Relaxed structures: Fe5ZnO8

In Fe5ZnO8, every Fe atom was replaced by Al or Mn. Each began in the structure of Fe5ZnO8, and the atoms and the lattice relaxed within its symmetry.

Al5ZnO8 (F-43m), held on the lattice of Fe5ZnO8, relaxed in PBEsol (VASP):
{"group": "F-43m", "cell": {"a": 8.334}, "sites": [["Al", "4d", 0.25, 0.25, 0.75], ["Al", "16e", 0.1272, 0.1272, 0.1272], ["O", "16e", 0.1144, 0.1144, 0.8856], ["O", "16e", 0.1407, 0.1407, 0.3593], ["Zn", "4b", 0, 0, 0.5]]}
